Relaxed structures: HfMn8Al3

One point defect at a time was put into HfMn8Al3: Hf-on-Al antisite (next to 3 Al, 1 Hf and 12 Mn); Al vacancy (next to 4 Al and 12 Mn). The perfect cell has 36 atoms. Its lattice was held, and the atoms relaxed.

HfMn8Al3 (P3m1), spin-polarized, relaxed in r2SCAN (doubtful):
{"group": "P3m1", "cell": {"a": 4.963, "c": 7.841}, "sites": [["Al", "1a", 0, 0, 0.3707], ["Al", "1b", "1/3", "2/3", 0.5025], ["Al", "1b", "1/3", "2/3", 0.8672], ["Hf", "1a", 0, 0, 0.0041], ["Mn", "1c", "2/3", "1/3", 0.4329], ["Mn", "1c", "2/3", "1/3", 0.9288], ["Mn", "3d", 0.0128, 0.5064, 0.1873], ["Mn", "3d", 0.3196, 0.1598, 0.6792]]}

HfMn8Al3 (P3m1), spin-polarized, relaxed in PBEsol:
{"group": "P3m1", "cell": {"a": 4.674, "c": 7.728}, "sites": [["Al", "1a", 0, 0, 0.3731], ["Al", "1c", "2/3", "1/3", 0.4988], ["Al", "1c", "2/3", "1/3", 0.8643], ["Hf", "1a", 0, 0, 0.9997], ["Mn", "1b", "1/3", "2/3", 0.4317], ["Mn", "1b", "1/3", "2/3", 0.9292], ["Mn", "3d", 0.159, 0.3179, 0.6793], ["Mn", "3d", 0.5082, 0.0164, 0.1904]]}

A neutral Hf-on-Al antisite (next to 3 Al, 1 Hf and 12 Mn) in HfMn8Al3 (P3m1), 36-atom cell, spin-polarized, relaxed in r2SCAN (doubtful):
{"group": "P31m", "cell": {"a": 8.597, "c": 7.841}, "sites": [["Al", "2b", "1/3", "2/3", 0.3667], ["Al", "3c", 0, 0.3297, 0.5001], ["Al", "3c", 0, 0.3335, 0.8696], ["Hf", "1a", 0, 0, 0.377], ["Hf", "1a", 0, 0, 0.9999], ["Hf", "2b", "1/3", "2/3", 0.0019], ["Mn", "3c", 0, 0.4911, 0.1883], ["Mn", "3c", 0, 0.6577, 0.4317], ["Mn", "3c", 0, 0.6636, 0.9323], ["Mn", "3c", 0, 0.8332, 0.6864], ["Mn", "6d", 0.1614, 0.3364, 0.1855], ["Mn", "6d", 0.1717, 0.6592, 0.6776]]}

A neutral Hf-on-Al antisite (next to 3 Al, 1 Hf and 12 Mn) in HfMn8Al3 (P3m1), 36-atom cell, spin-polarized, relaxed in PBEsol:
{"group": "P31m", "cell": {"a": 8.096, "c": 7.728}, "sites": [["Al", "2b", "1/3", "2/3", 0.6276], ["Al", "3c", 0, 0.6642, 0.5], ["Al", "3c", 0, 0.6648, 0.1361], ["Hf", "1a", 0, 0, 0.0033], ["Hf", "1a", 0, 0, 0.623], ["Hf", "2b", "1/3", "2/3", 0.0026], ["Mn", "3c", 0, 0.1616, 0.3142], ["Mn", "3c", 0, 0.3326, 0.0675], ["Mn", "3c", 0, 0.3398, 0.5687], ["Mn", "3c", 0, 0.5114, 0.8097], ["Mn", "6d", 0.1624, 0.8246, 0.813], ["Mn", "6d", 0.174, 0.5076, 0.3216]]}

A neutral Al vacancy (next to 4 Al and 12 Mn) in HfMn8Al3 (P3m1), 36-atom cell, spin-polarized, relaxed in r2SCAN (doubtful):
{"group": "P31m", "cell": {"a": 8.597, "c": 7.841}, "sites": [["Al", "1a", 0, 0, 0.859], ["Al", "2b", "1/3", "2/3", 0.5012], ["Al", "2b", "1/3", "2/3", 0.8715], ["Al", "3c", 0, 0.6634, 0.3706], ["Hf", "3c", 0, 0.6662, 0.0036], ["Mn", "3c", 0, 0.1622, 0.1802], ["Mn", "3c", 0, 0.334, 0.4317], ["Mn", "3c", 0, 0.3372, 0.9308], ["Mn", "3c", 0, 0.5073, 0.6768], ["Mn", "6d", 0.1663, 0.8251, 0.6828], ["Mn", "6d", 0.1738, 0.5068, 0.1895]]}

A neutral Al vacancy (next to 4 Al and 12 Mn) in HfMn8Al3 (P3m1), 36-atom cell, spin-polarized, relaxed in PBEsol (doubtful):
{"group": "P31m", "cell": {"a": 8.096, "c": 7.728}, "sites": [["Al", "1a", 0, 0, 0.1526], ["Al", "2b", "1/3", "2/3", 0.1342], ["Al", "2b", "1/3", "2/3", 0.5022], ["Al", "3c", 0, 0.3229, 0.6243], ["Hf", "3c", 0, 0.332, 0.0001], ["Mn", "3c", 0, 0.4839, 0.3215], ["Mn", "3c", 0, 0.6635, 0.5656], ["Mn", "3c", 0, 0.6664, 0.0705], ["Mn", "3c", 0, 0.8418, 0.8119], ["Mn", "6d", 0.1657, 0.3369, 0.321], ["Mn", "6d", 0.1744, 0.6668, 0.8081]]}
